Relaxed structures: CaCoOS

In CaCoOS, every Co atom was replaced by Fe, Ni or Zn. Each began in the structure of CaCoOS, and the atoms and the lattice relaxed within its symmetry.

CaCoOS (Cmc21), spin-polarized, relaxed in r2SCAN (VASP):
{"group": "Cmc2_1", "cell": {"a": 3.745, "b": 6.499, "c": 10.958}, "sites": [["Ca", "4a", 0, 0.3337, 0.0005], ["Co", "4a", 0, 0.0019, 0.2357], ["O", "4a", 0, 0.0006, 0.0659], ["S", "4a", 0, 0.3327, 0.3083]]}

CaCoOS (Cmc21), spin-polarized, relaxed in PBEsol (VASP):
{"group": "Cmc2_1", "cell": {"a": 3.66, "b": 6.356, "c": 10.746}, "sites": [["Ca", "4a", 0, 0.3334, 0.9999], ["Co", "4a", 0, 0.0033, 0.2383], ["O", "4a", 0, 0.0006, 0.0669], ["S", "4a", 0, 0.3332, 0.3053]]}

CaFeOS (Cmc21), spin-polarized, relaxed in r2SCAN (VASP):
{"group": "Cmc2_1", "cell": {"a": 3.756, "b": 6.516, "c": 11.164}, "sites": [["Ca", "4a", 0, 0.3267, 0.9976], ["Fe", "4a", 0, 0.0126, 0.2325], ["O", "4a", 0, 0.0069, 0.5661], ["S", "4a", 0, 0.3378, 0.3142]]}

CaFeOS (Cmc21), spin-polarized, relaxed in PBEsol (VASP):
{"group": "Cmc2_1", "cell": {"a": 3.695, "b": 6.407, "c": 10.75}, "sites": [["Ca", "4a", 0, 0.3307, 0.9995], ["Fe", "4a", 0, 0.0078, 0.2382], ["O", "4a", 0, 0.0027, 0.5658], ["S", "4a", 0, 0.3354, 0.3069]]}

CaNiOS (Cmc21), relaxed in PBEsol (VASP):
{"group": "Cmc2_1", "cell": {"a": 3.668, "b": 6.362, "c": 10.507}, "sites": [["Ca", "4a", 0, 0.3334, 0.0035], ["Ni", "4a", 0, 0.0006, 0.244], ["O", "4a", 0, 0.0004, 0.065], ["S", "4a", 0, 0.3336, 0.2978]]}

CaZnOS (Cmc21), relaxed in r2SCAN (VASP):
{"group": "Cmc2_1", "cell": {"a": 3.758, "b": 6.503, "c": 11.356}, "sites": [["Ca", "4a", 0, 0.3335, 0.0018], ["O", "4a", 0, 0.0001, 0.064], ["S", "4a", 0, 0.334, 0.313], ["Zn", "4a", 0, 0.0007, 0.2316]]}

CaZnOS (started in Cmc21), relaxed in PBEsol (VASP):
{"group": "P6_3mc", "cell": {"a": 3.731, "c": 11.276}, "sites": [["Ca", "2b", "1/3", "2/3", 0.0022], ["O", "2a", 0, 0, 0.0629], ["S", "2b", "1/3", "2/3", 0.3135], ["Zn", "2a", 0, 0, 0.2318]]}

CaFeOS (Cmc21), held on the lattice of CaCoOS, spin-polarized, relaxed in r2SCAN (VASP):
{"group": "Cmc2_1", "cell": {"a": 3.745, "b": 6.5, "c": 10.956}, "sites": [["Ca", "4a", 0, 0.3263, 0.9977], ["Fe", "4a", 0, 0.0127, 0.2338], ["O", "4a", 0, 0.0072, 0.565], ["S", "4a", 0, 0.3381, 0.3139]]}

CaFeOS (Cmc21), held on the lattice of CaCoOS, spin-polarized, relaxed in PBEsol (VASP):
{"group": "Cmc2_1", "cell": {"a": 3.658, "b": 6.358, "c": 10.746}, "sites": [["Ca", "4a", 0, 0.3309, 0.9985], ["Fe", "4a", 0, 0.0081, 0.2382], ["O", "4a", 0, 0.0021, 0.5661], ["S", "4a", 0, 0.3355, 0.3076]]}
